Relaxed structures: V3Mo

In V3Mo, a fraction x of the V atoms was replaced by Nb. Every composition used one cell of 8 atoms with 6 of these sites, and the atoms and the lattice relaxed.

V3Mo (C2/m), relaxed in PBEsol (our DFT code):
{"group": "C2/m", "cell": {"a": 5.195, "b": 8.483, "c": 3.005, "beta": 125.33}, "sites": [["Mo", "2b", 0, 0.5, 0], ["V", "2a", 0, 0, 0], ["V", "4h", 0, 0.2544, 0.5]]}

V3Mo (C2/m), relaxed in SOGGA (VASP):
{"group": "C2/m", "cell": {"a": 5.189, "b": 8.47, "c": 3.002, "beta": 125.3}, "sites": [["Mo", "2b", 0, 0.5, 0], ["V", "2a", 0, 0, 0], ["V", "4h", 0, 0.2542, 0.5]]}

NbV2Mo (C2), relaxed in PBEsol (our DFT code):
{"group": "C2", "cell": {"a": 5.315, "b": 8.781, "c": 3.087, "beta": 125.43}, "sites": [["Mo", "2a", 0, 0.5039, 0], ["Nb", "2b", 0, 0.2538, 0.5], ["V", "2a", 0, 0.998, 0], ["V", "2b", 0, 0.7443, 0.5]]}

NbV2Mo (started in C2), relaxed in SOGGA (VASP):
{"group": "Imm2", "cell": {"a": 3.082, "b": 4.333, "c": 8.746}, "sites": [["Mo", "2a", 0, 0, 0.4961], ["Nb", "2b", 0, 0.5, 0.2463], ["V", "2a", 0, 0, 0.0022], ["V", "2b", 0, 0.5, 0.7554]]}

NbV2Mo (C2), relaxed in HSE06 (our DFT code):
{"group": "C2", "cell": {"a": 5.236, "b": 9.031, "c": 3.119, "beta": 126.49}, "sites": [["Mo", "2a", 0, 0.5053, 0], ["Nb", "2b", 0, 0.2554, 0.5], ["V", "2a", 0, 0.997, 0], ["V", "2b", 0, 0.7423, 0.5]]}

Nb2VMo (C2), relaxed in PBEsol (our DFT code):
{"group": "C2", "cell": {"a": 5.477, "b": 8.949, "c": 3.148, "beta": 124.83}, "sites": [["Mo", "2a", 0, 0.5044, 0], ["Nb", "2a", 0, 0.9975, 0], ["Nb", "2b", 0, 0.2576, 0.5], ["V", "2b", 0, 0.7404, 0.5]]}

Nb2VMo (C2), relaxed in SOGGA (VASP):
{"group": "C2", "cell": {"a": 5.468, "b": 8.937, "c": 3.142, "beta": 124.93}, "sites": [["Mo", "2a", 0, 0.5043, 0], ["Nb", "2a", 0, 0.9976, 0], ["Nb", "2b", 0, 0.2575, 0.5], ["V", "2b", 0, 0.7406, 0.5]]}

Nb2VMo (C2), relaxed in r2SCAN (our DFT code):
{"group": "C2", "cell": {"a": 5.494, "b": 9.079, "c": 3.172, "beta": 124.81}, "sites": [["Mo", "2a", 0, 0.5047, 0], ["Nb", "2a", 0, 0.9975, 0], ["Nb", "2b", 0, 0.2589, 0.5], ["V", "2b", 0, 0.739, 0.5]]}

Nb2VMo (C2), relaxed in HSE06 (our DFT code):
{"group": "C2", "cell": {"a": 5.355, "b": 9.049, "c": 3.158, "beta": 122.9}, "sites": [["Mo", "2a", 0, 0.4935, 0], ["Nb", "2a", 0, 0.004, 0], ["Nb", "2b", 0, 0.7401, 0.5], ["V", "2b", 0, 0.2624, 0.5]]}

Nb5VMo2 (C2), relaxed in SOGGA (VASP):
{"group": "C2", "cell": {"a": 5.514, "b": 9.067, "c": 5.531, "beta": 109.8}, "sites": [["Mo", "4c", 0.2482, 0.2479, 0.7479], ["Nb", "2a", 0, 0.5067, 0], ["Nb", "2a", 0, 0.9918, 0], ["Nb", "2b", 0, 0.493, 0.5], ["Nb", "4c", 0.2492, 0.751, 0.7469], ["V", "2b", 0, 0.0107, 0.5]]}

Nb5VMo2 (C2), relaxed in HSE06 (our DFT code):
{"group": "C2", "cell": {"a": 5.665, "b": 9.173, "c": 5.439, "beta": 109.81}, "sites": [["Mo", "4c", 0.2475, 0.2469, 0.7478], ["Nb", "2a", 0, 0.5093, 0], ["Nb", "2a", 0, 0.9894, 0], ["Nb", "2b", 0, 0.49, 0.5], ["Nb", "4c", 0.2484, 0.7517, 0.7463], ["V", "2b", 0, 0.0143, 0.5]]}

Nb3Mo (C2/m), relaxed in PBEsol (our DFT code):
{"group": "C2/m", "cell": {"a": 5.571, "b": 9.201, "c": 3.219, "beta": 124.99}, "sites": [["Mo", "2b", 0, 0.5, 0], ["Nb", "2a", 0, 0, 0], ["Nb", "4h", 0, 0.2579, 0.5]]}

Nb3Mo (C2/m), relaxed in SOGGA (VASP):
{"group": "C2/m", "cell": {"a": 5.562, "b": 9.171, "c": 3.21, "beta": 124.98}, "sites": [["Mo", "2b", 0, 0.5, 0], ["Nb", "2a", 0, 0, 0], ["Nb", "4h", 0, 0.2577, 0.5]]}

Nb3Mo (C2/m), relaxed in r2SCAN (our DFT code):
{"group": "C2/m", "cell": {"a": 5.6, "b": 9.336, "c": 3.244, "beta": 125.07}, "sites": [["Mo", "2b", 0, 0.5, 0], ["Nb", "2a", 0, 0, 0], ["Nb", "4h", 0, 0.2593, 0.5]]}

Nb3Mo (C2/m), relaxed in HSE06 (our DFT code):
{"group": "C2/m", "cell": {"a": 5.528, "b": 9.381, "c": 3.233, "beta": 125.11}, "sites": [["Mo", "2b", 0, 0.5, 0], ["Nb", "2a", 0, 0, 0], ["Nb", "4h", 0, 0.2607, 0.5]]}
